Relaxed structures: Mg4ZnO5

The outermost plane of Mg on both faces of a (100) film of Mg4ZnO5 was replaced by Ca, Cd or Sn. The film has 30 atoms in its cell. They relaxed, at the in-plane lattice that an earlier step gave it.

A (100) film of Mg4ZnO5, about 13 Å thick ({211} on the underlying cubic axes), relaxed in PBEsol (VASP):
30
Lattice="7.3143 0 0 0 2.9896 0 0 0 25.0947" pbc="T T F"
O 3.892 1.495 6.578
Mg 0.162 1.495 6.781
O 1.147 0 7.314
Mg 4.748 0 7.396
Zn 2.595 1.495 8.007
O 6.158 1.495 8.198
Mg 0.05 0 9.159
O 3.706 0 9.172
O 1.219 1.495 9.954
Mg 4.876 1.495 9.987
Mg 2.439 0 10.773
O 6.124 0 10.796
Mg 0.004 1.495 11.714
O 3.637 1.495 11.679
O 1.224 0 12.547
Zn 4.881 0 12.547
Mg 2.443 1.495 13.381
O 6.125 1.495 13.415
Mg 0.009 0 14.322
O 3.638 0 14.299
O 1.228 1.495 15.141
Mg 4.886 1.495 15.108
Mg 2.398 0 15.936
O 6.056 0 15.922
O 3.604 1.495 16.896
Zn 7.167 1.495 17.087
Mg 5.014 0 17.698
O 1.301 0 17.781
Mg 2.286 1.495 18.314
O 5.87 1.495 18.517

A (100) film of Mg4ZnO5, about 13 Å thick ({211} on the underlying cubic axes), with Ca for the outermost Mg, relaxed in PBEsol (VASP):
30
Lattice="7.3143 0 0 0 2.9896 0 0 0 24.9392" pbc="T T F"
Ca 0.069 1.495 6.348
O 3.93 1.495 6.468
O 1.201 0 7.259
Mg 4.726 0 7.372
Zn 2.565 1.495 7.925
O 6.154 1.495 8.126
Mg 0.057 0 9.056
O 3.696 0 9.092
O 1.217 1.495 9.88
Mg 4.883 1.495 9.925
Mg 2.429 0 10.699
O 6.123 0 10.717
Mg 0.006 1.495 11.63
O 3.636 1.495 11.6
O 1.224 0 12.47
Zn 4.881 0 12.47
Mg 2.442 1.495 13.309
O 6.126 1.495 13.339
Mg 0.018 0 14.24
O 3.639 0 14.222
Mg 4.879 1.495 15.014
O 1.231 1.495 15.059
O 6.066 0 15.848
Mg 2.39 0 15.884
O 3.607 1.495 16.813
Zn 7.197 1.495 17.014
Mg 5.036 0 17.568
O 1.247 0 17.68
O 5.832 1.495 18.471
Ca 2.378 1.495 18.591

A (100) film of Mg4ZnO5, about 13 Å thick ({211} on the underlying cubic axes), with Cd for the outermost Mg, relaxed in PBEsol (VASP):
30
Lattice="7.3143 0 0 0 2.9896 0 0 0 24.9392" pbc="T T F"
Cd 0.066 1.495 6.267
O 3.9 1.495 6.509
O 1.249 0 7.322
Mg 4.824 0 7.363
Zn 2.567 1.495 7.956
O 6.127 1.495 8.175
Mg 0.054 0 9.033
O 3.698 0 9.08
O 1.219 1.495 9.889
Mg 4.881 1.495 9.928
Mg 2.427 0 10.7
O 6.12 0 10.727
Mg 0.005 1.495 11.628
O 3.635 1.495 11.596
O 1.224 0 12.47
Zn 4.881 0 12.47
Mg 2.442 1.495 13.311
O 6.127 1.495 13.343
Mg 0.021 0 14.239
O 3.642 0 14.212
O 1.229 1.495 15.05
Mg 4.881 1.495 15.011
Mg 2.393 0 15.906
O 6.064 0 15.86
O 3.634 1.495 16.764
Zn 7.195 1.495 16.984
O 1.199 0 17.618
Mg 4.938 0 17.576
O 5.862 1.495 18.431
Cd 2.382 1.495 18.672

A (100) film of Mg4ZnO5, about 13 Å thick ({211} on the underlying cubic axes), with Sn for the outermost Mg, relaxed in PBEsol (VASP):
30
Lattice="7.3143 0 0 0 2.9896 0 0 0 24.9392" pbc="T T F"
Sn 0.081 1.495 6.21
O 3.674 1.495 6.595
O 1.093 0 7.292
Mg 4.641 0 7.253
O 6.147 1.495 8.035
Zn 2.54 1.495 8.112
Mg 0.007 0 9.012
O 3.731 0 9.159
O 1.23 1.495 9.847
Mg 4.88 1.495 9.912
Mg 2.443 0 10.726
O 6.144 0 10.691
Mg 0.006 1.495 11.608
O 3.638 1.495 11.633
O 1.224 0 12.47
Zn 4.881 0 12.47
Mg 2.442 1.495 13.331
O 6.124 1.495 13.306
Mg 0.005 0 14.213
O 3.618 0 14.248
Mg 4.882 1.495 15.028
O 1.217 1.495 15.092
O 6.031 0 15.78
Mg 2.441 0 15.927
Zn 7.222 1.495 16.827
O 3.615 1.495 16.904
O 1.355 0 17.647
Mg 5.121 0 17.686
O 6.088 1.495 18.344
Sn 2.367 1.495 18.729
